Relaxed structures: W3Mo4

In W3Mo4, one W atom in 12 (next to 4 Mo and 4 W) was replaced by Cr or Ta. All runs used one cell of 28 atoms, in which the atoms and the lattice relaxed.

W3Mo4 (R3m), relaxed in PBEsol (Quantum ESPRESSO):
{"group": "R3m", "cell": {"a": 4.441, "c": 18.997}, "sites": [["Mo", "3a", 0, 0, 0.1429], ["Mo", "3a", 0, 0, 0.2857], ["Mo", "3a", 0, 0, 0.5715], ["Mo", "3a", 0, 0, 0.9999], ["W", "3a", 0, 0, 0.4288], ["W", "3a", 0, 0, 0.714], ["W", "3a", 0, 0, 0.8572]]}

Cr substituting for W (next to 4 Mo and 4 W) in W3Mo4 (R3m), 1 in 12, relaxed in PBEsol (Quantum ESPRESSO):
{"group": "R3m", "cell": {"a": 8.854, "c": 18.937}, "sites": [["Cr", "3a", 0, 0, 0.7148], ["Mo", "3a", 0, 0, 0.1427], ["Mo", "3a", 0, 0, 0.2858], ["Mo", "3a", 0, 0, 0.5728], ["Mo", "3a", 0, 0, 0.9999], ["Mo", "9b", 0.0004, 0.5002, 0.5714], ["Mo", "9b", 0.0018, 0.5009, 0.286], ["Mo", "9b", 0.1672, 0.3345, 0.4759], ["Mo", "9b", 0.1683, 0.3365, 0.3338], ["W", "3a", 0, 0, 0.4287], ["W", "3a", 0, 0, 0.8558], ["W", "9b", 0.0001, 0.5, 0.714], ["W", "9b", 0.0035, 0.5017, 0.4282], ["W", "9b", 0.1667, 0.3334, 0.1906]]}

Ta substituting for W (next to 4 Mo and 4 W) in W3Mo4 (R3m), 1 in 12, relaxed in PBEsol (Quantum ESPRESSO):
{"group": "R3m", "cell": {"a": 8.894, "c": 19.005}, "sites": [["Mo", "3a", 0, 0, 0.1429], ["Mo", "3a", 0, 0, 0.2858], ["Mo", "3a", 0, 0, 0.5708], ["Mo", "3a", 0, 0, 0.9994], ["Mo", "9b", 0.002, 0.501, 0.9997], ["Mo", "9b", 0.1667, 0.3334, 0.4762], ["Mo", "9b", 0.1667, 0.3335, 0.9048], ["Mo", "9b", 0.1669, 0.3339, 0.619], ["Ta", "3a", 0, 0, 0.7135], ["W", "3a", 0, 0, 0.4292], ["W", "3a", 0, 0, 0.8577], ["W", "9b", 0.1667, 0.3334, 0.0474], ["W", "9b", 0.1668, 0.3335, 0.1907], ["W", "9b", 0.1678, 0.3356, 0.7624]]}
